Relaxed structures: CaHF

In CaHF, one Ca atom in 8 was replaced by Y, Ba or La. All runs used one cell of 24 atoms, in which the atoms and the lattice relaxed.

Y substituting for Ca in CaHF (F-43m), 1 in 8, spin-polarized, relaxed in PBEsol (VASP):
{"group": "F-43m", "cell": {"a": 10.793}, "sites": [["Ca", "4b", 0, 0, 0.5], ["Ca", "24g", 0.0003, 0.25, 0.75], ["F", "16e", 0.1278, 0.1278, 0.8722], ["F", "16e", 0.1302, 0.1302, 0.3698], ["H", "16e", 0.1185, 0.1185, 0.1185], ["H", "16e", 0.1229, 0.1229, 0.6229], ["Y", "4a", 0, 0, 0]]}

Ba substituting for Ca in CaHF (F-43m), 1 in 8, relaxed in PBEsol (VASP):
{"group": "F-43m", "cell": {"a": 11.017}, "sites": [["Ba", "4a", 0, 0, 0], ["Ca", "4b", 0, 0, 0.5], ["Ca", "24g", 0.0009, 0.25, 0.25], ["F", "16e", 0.1252, 0.1252, 0.3748], ["F", "16e", 0.1349, 0.1349, 0.8651], ["H", "16e", 0.122, 0.122, 0.622], ["H", "16e", 0.1324, 0.1324, 0.1324]]}

La substituting for Ca in CaHF (F-43m), 1 in 8, spin-polarized, relaxed in PBEsol (VASP):
{"group": "F-43m", "cell": {"a": 10.904}, "sites": [["Ca", "4b", 0, 0, 0.5], ["Ca", "24g", 0.0007, 0.25, 0.25], ["F", "16e", 0.1292, 0.1292, 0.3708], ["F", "16e", 0.1317, 0.1317, 0.8683], ["H", "16e", 0.1221, 0.1221, 0.6221], ["H", "16e", 0.1239, 0.1239, 0.1239], ["La", "4a", 0, 0, 0]]}
